Orthorhombic TiTa5NiPt from first principles

This crystal was built from TiTa5Pt2 (P-4m2) by replacing 50% of the Pt by Ni in an ordered pattern.

The geometry is from r2SCAN (500 eV cutoff) under symmetry constraints. Values from the hybrid HSE06, PBEsol and the machine-learned potential PET-OMat-S follow a separate relaxation.

Computing times, on virtual CPUs of a shared AMD EPYC server
Method | k-points | One run
r2SCAN | 7×7×7 | 1.8 min on 1 CPU
PBEsol | 7×7×7 | 60 s on 1 CPU
r2SCAN (second run) | 7×7×7 | 72 s on 1 CPU
HSE12s | 6×6×6 | 2.4 min on 4 CPUs
HSE06 | 6×6×6 | 1.8 min on 4 CPUs
PET-OMat-S | n/a | under 1 s on 1 CPU
One run is the wall time to compute the 8-atom cell from scratch, at fixed geometry with those k-points, plus any analysis of its bands, orbitals and charges, which differs between methods.

The properties listed below are for a state with no moment on Ni. HSE06 tends to make a metal's bands too wide and its moments too large, so a GGA is often nearer to measurement. The density of states is a broadened average over interpolated bands, and can be 20% or more from the value at the Fermi level itself.

The crystal is orthorhombic (Pmm2). Its primitive cell in fractional coordinates:
a, b, c = 5.116, 5.102, 5.056 Å; α, β, γ = 90°, 90°, 90°
Ti 0 0 0.9994
Ta 0 0 0.5025
Ta 0.5 0.2487 0.2512
Ta 0.2517 0.5 0.7491
Ta 0.5 0.7513 0.2512
Ta 0.7483 0.5 0.7491
Ni 0.5 0 0.7542
Pt 0 0.5 0.2434

Formation energy (eV/atom): r2SCAN gives −0.316, HSE06 gives −0.326, PBEsol gives −0.309, PET-OMat-S gives −0.277
Volume per atom (Å³): r2SCAN gives 16.50, HSE06 gives 16.47, PBEsol gives 16.22, PET-OMat-S gives 16.73
Bulk modulus (GPa): r2SCAN gives 217, HSE06 gives 220, PBEsol gives 221, PET-OMat-S gives 191
Density of states within 0.4 eV of E_F (states/eV per atom): r2SCAN gives 0.71, HSE06 gives 0.52, PBEsol gives 0.77
Shear modulus (GPa): r2SCAN gives 109, HSE06 gives 114, PBEsol gives 108, PET-OMat-S gives 78
Debye temperature from elasticity (K): r2SCAN gives 350, HSE06 gives 357, PBEsol gives 346, PET-OMat-S gives 297

It has no band gap in r2SCAN. It has none in HSE12s or HSE06 either. The force field EAM disagrees on the shear modulus, giving 39 GPa.

At 0 K, PBEsol finds no imaginary vibration at the zone centre.